Relaxed structures: SnS

A uniaxial stress strained SnS along [001]. Positive strain is tensile. The atoms and the rest of the lattice relaxed, so that the only stress is the imposed one.

SnS (Pnma), relaxed in optB86b-vdW (VASP):
{"group": "Pnma", "cell": {"a": 11.304, "b": 4.025, "c": 4.272}, "sites": [["S", "4c", 0.1481, 0.75, 0.5234], ["Sn", "4c", 0.12, 0.25, 0.1081]]}

SnS (Pnma), relaxed in MS0 (VASP):
{"group": "Pnma", "cell": {"a": 11.17, "b": 3.973, "c": 4.513}, "sites": [["S", "4c", 0.1512, 0.75, 0.5059], ["Sn", "4c", 0.1175, 0.25, 0.127]]}

SnS (Pnma), -1.2% uniaxial strain along [001], relaxed in PBEsol (Quantum ESPRESSO):
{"group": "Pnma", "cell": {"a": 11.159, "b": 4.003, "c": 4.171}, "sites": [["S", "4c", 0.1476, 0.75, 0.5213], ["Sn", "4c", 0.1193, 0.25, 0.0997]]}

SnS (Pnma), -1.2% uniaxial strain along [001], relaxed in optB86b-vdW (VASP):
{"group": "Pnma", "cell": {"a": 11.336, "b": 4.044, "c": 4.221}, "sites": [["S", "4c", 0.1484, 0.75, 0.5223], ["Sn", "4c", 0.1205, 0.25, 0.1011]]}

SnS (Pnma), -1.2% uniaxial strain along [001], relaxed in r2SCAN (VASP) (doubtful: it relaxed to a cell whose proportions differ from the given one's by over 8%):
{"group": "Pnma", "cell": {"a": 11.418, "b": 3.976, "c": 4.488}, "sites": [["S", "4c", 0.1526, 0.75, 0.5102], ["Sn", "4c", 0.1217, 0.25, 0.1281]]}

SnS (Pnma), -1.2% uniaxial strain along [001], relaxed in MS0 (VASP):
{"group": "Pnma", "cell": {"a": 11.304, "b": 3.976, "c": 4.462}, "sites": [["S", "4c", 0.1519, 0.75, 0.4955], ["Sn", "4c", 0.1202, 0.25, 0.1084]]}

SnS (Pnma), +1.2% uniaxial strain along [001], relaxed in PBEsol (Quantum ESPRESSO):
{"group": "Pnma", "cell": {"a": 11.09, "b": 3.969, "c": 4.272}, "sites": [["S", "4c", 0.1471, 0.75, 0.5232], ["Sn", "4c", 0.1183, 0.25, 0.1133]]}

SnS (Pnma), +1.2% uniaxial strain along [001], relaxed in optB86b-vdW (VASP):
{"group": "Pnma", "cell": {"a": 11.272, "b": 4.007, "c": 4.323}, "sites": [["S", "4c", 0.1479, 0.75, 0.5242], ["Sn", "4c", 0.1196, 0.25, 0.1145]]}

SnS (Pnma), +1.2% uniaxial strain along [001], relaxed in r2SCAN (VASP) (doubtful: it relaxed to a cell whose proportions differ from the given one's by over 8%):
{"group": "Pnma", "cell": {"a": 11.346, "b": 3.942, "c": 4.597}, "sites": [["S", "4c", 0.1522, 0.75, 0.5112], ["Sn", "4c", 0.1209, 0.25, 0.1375]]}

SnS (Pnma), +1.2% uniaxial strain along [001], relaxed in MS0 (VASP):
{"group": "Pnma", "cell": {"a": 11.127, "b": 3.958, "c": 4.57}, "sites": [["S", "4c", 0.1509, 0.75, 0.5073], ["Sn", "4c", 0.1173, 0.25, 0.133]]}

SnS (Pnma), +2.4% uniaxial strain along [001], relaxed in PBEsol (Quantum ESPRESSO):
{"group": "Pnma", "cell": {"a": 11.055, "b": 3.953, "c": 4.323}, "sites": [["S", "4c", 0.1469, 0.75, 0.524], ["Sn", "4c", 0.1177, 0.25, 0.1195]]}

SnS (Pnma), +2.4% uniaxial strain along [001], relaxed in optB86b-vdW (VASP):
{"group": "Pnma", "cell": {"a": 11.24, "b": 3.989, "c": 4.375}, "sites": [["S", "4c", 0.1477, 0.75, 0.525], ["Sn", "4c", 0.119, 0.25, 0.1205]]}

SnS (Pnma), +2.4% uniaxial strain along [001], relaxed in r2SCAN (VASP) (doubtful: it relaxed to a cell whose proportions differ from the given one's by over 8%):
{"group": "Pnma", "cell": {"a": 11.313, "b": 3.927, "c": 4.652}, "sites": [["S", "4c", 0.1521, 0.75, 0.5115], ["Sn", "4c", 0.1205, 0.25, 0.1418]]}

SnS (Pnma), +2.4% uniaxial strain along [001], relaxed in MS0 (VASP):
{"group": "Pnma", "cell": {"a": 11.096, "b": 3.947, "c": 4.624}, "sites": [["S", "4c", 0.1507, 0.75, 0.5084], ["Sn", "4c", 0.1172, 0.25, 0.1382]]}

SnS (Pnma), +2.4% uniaxial strain along [001], other dimensions held, relaxed in PBEsol (Quantum ESPRESSO):
{"group": "Pnma", "cell": {"a": 11.125, "b": 3.986, "c": 4.323}, "sites": [["S", "4c", 0.1475, 0.75, 0.5223], ["Sn", "4c", 0.1187, 0.25, 0.1191]]}

SnS (Pnma), +2.4% uniaxial strain along [001], other dimensions held, relaxed in optB86b-vdW (VASP):
{"group": "Pnma", "cell": {"a": 11.303, "b": 4.025, "c": 4.375}, "sites": [["S", "4c", 0.1482, 0.75, 0.5232], ["Sn", "4c", 0.12, 0.25, 0.1201]]}

SnS (Pnma), +2.4% uniaxial strain along [001], other dimensions held, relaxed in r2SCAN (VASP) (doubtful: it relaxed to a cell whose proportions differ from the given one's by over 8%):
{"group": "Pnma", "cell": {"a": 11.386, "b": 3.959, "c": 4.652}, "sites": [["S", "4c", 0.1529, 0.75, 0.5088], ["Sn", "4c", 0.1217, 0.25, 0.1403]]}

SnS (Pnma), +2.4% uniaxial strain along [001], other dimensions held, relaxed in MS0 (VASP):
{"group": "Pnma", "cell": {"a": 11.168, "b": 3.972, "c": 4.624}, "sites": [["S", "4c", 0.1518, 0.75, 0.5031], ["Sn", "4c", 0.1181, 0.25, 0.1349]]}
